Relaxed structures: Sn4GeS5Se5

The amount of Bi in Sn4GeS5Se5 was varied, by putting it in place of one Sn atom (site 4 of 4) in cells of 45 and 15 atoms. In each cell the atoms and the lattice relaxed.

Sn4GeS5Se5 (P3m1), relaxed in LDA (CP2K):
{"group": "P3m1", "cell": {"a": 3.682, "c": 28.533}, "sites": [["Ge", "1a", 0, 0, 0.3969], ["S", "1b", "1/3", "2/3", 0.2678], ["S", "1b", "1/3", "2/3", 0.4426], ["S", "1b", "1/3", "2/3", 0.6427], ["S", "1c", "2/3", "1/3", 0.3514], ["S", "1c", "2/3", "1/3", 0.949], ["Se", "1b", "1/3", "2/3", 0.0561], ["Se", "1b", "1/3", "2/3", 0.8524], ["Se", "1c", "2/3", "1/3", 0.1608], ["Se", "1c", "2/3", "1/3", 0.5356], ["Se", "1c", "2/3", "1/3", 0.7401], ["Sn", "1a", 0, 0, 0], ["Sn", "1a", 0, 0, 0.2168], ["Sn", "1a", 0, 0, 0.5916], ["Sn", "1a", 0, 0, 0.7962]]}

Bi substituting for Sn (site 4 of 4) in Sn4GeS5Se5 (P3m1), 8.33% Bi, relaxed in PBE+D3(BJ) (GPAW):
{"group": "P31m", "cell": {"a": 6.43, "c": 29.392}, "sites": [["Bi", "1a", 0, 0, 0.203], ["Ge", "1a", 0, 0, 0.6019], ["Ge", "2b", "1/3", "2/3", 0.6019], ["S", "3c", 0, 0.3325, 0.3583], ["S", "3c", 0, 0.3333, 0.5572], ["S", "3c", 0, 0.3333, 0.7369], ["S", "3c", 0, 0.6664, 0.6463], ["S", "3c", 0, 0.6677, 0.048], ["Se", "3c", 0, 0.3344, 0.9426], ["Se", "3c", 0, 0.3529, 0.1454], ["Se", "3c", 0, 0.6481, 0.2609], ["Se", "3c", 0, 0.6658, 0.4638], ["Se", "3c", 0, 0.6667, 0.8422], ["Sn", "1a", 0, 0, 0.4087], ["Sn", "1a", 0, 0, 0.7868], ["Sn", "1a", 0, 0, 0.9976], ["Sn", "2b", "1/3", "2/3", 0.2033], ["Sn", "2b", "1/3", "2/3", 0.4083], ["Sn", "2b", "1/3", "2/3", 0.7868], ["Sn", "2b", "1/3", "2/3", 0.9981]]}

Bi substituting for Sn (site 4 of 4) in Sn4GeS5Se5 (P3m1), 8.33% Bi, relaxed in LDA (CP2K):
{"group": "P31m", "cell": {"a": 6.406, "c": 28.402}, "sites": [["Bi", "1a", 0, 0, 0.2044], ["Ge", "1a", 0, 0, 0.6034], ["Ge", "2b", "1/3", "2/3", 0.6034], ["S", "3c", 0, 0.3327, 0.0494], ["S", "3c", 0, 0.3337, 0.6489], ["S", "3c", 0, 0.6665, 0.5578], ["S", "3c", 0, 0.6667, 0.7306], ["S", "3c", 0, 0.667, 0.3594], ["Se", "3c", 0, 0.3335, 0.8379], ["Se", "3c", 0, 0.3339, 0.4668], ["Se", "3c", 0, 0.3514, 0.2627], ["Se", "3c", 0, 0.6487, 0.1461], ["Se", "3c", 0, 0.6657, 0.942], ["Sn", "1a", 0, 0, 0.4109], ["Sn", "1a", 0, 0, 0.7819], ["Sn", "1a", 0, 0, 0.9979], ["Sn", "2b", "1/3", "2/3", 0.2044], ["Sn", "2b", "1/3", "2/3", 0.4106], ["Sn", "2b", "1/3", "2/3", 0.7818], ["Sn", "2b", "1/3", "2/3", 0.9983]]}

Bi substituting for Sn (site 4 of 4) in Sn4GeS5Se5 (P3m1), 25% Bi, relaxed in PBE+D3(BJ) (GPAW):
15
Lattice="1.8606 3.2227 0 1.8606 -3.2227 0 0 0 -29.3522" pbc="T T T"
S 1.861 1.074 -27.955
Se 1.861 -1.074 -25.23
Bi 0 0 -23.385
Se 1.861 1.074 -21.542
S 1.861 -1.074 -18.819
Sn 0 0 -17.342
Se 1.861 1.074 -15.72
S 1.861 -1.074 -12.992
Ge 0 0 -11.682
S 1.861 1.074 -10.381
S 1.861 -1.074 -7.731
Sn 0 0 -6.267
Se 1.861 1.074 -4.642
Se 1.861 -1.074 -1.701
Sn 0 0 -0.076

Bi substituting for Sn (site 4 of 4) in Sn4GeS5Se5 (P3m1), 25% Bi, relaxed in LDA (CP2K):
15
Lattice="1.8524 3.2084 0 1.8524 -3.2084 0 0 0 -28.4552" pbc="T T T"
S 1.852 1.069 -27.066
Se 1.852 -1.069 -24.467
Bi 0 0 -22.644
Se 1.852 1.069 -20.823
S 1.852 -1.069 -18.223
Sn 0 0 -16.757
Se 1.852 1.069 -15.168
S 1.852 -1.069 -12.564
Ge 0 0 -11.268
S 1.852 1.069 -9.978
S 1.852 -1.069 -7.661
Sn 0 0 -6.211
Se 1.852 1.069 -4.619
Se 1.852 -1.069 -1.665
Sn 0 0 -0.072
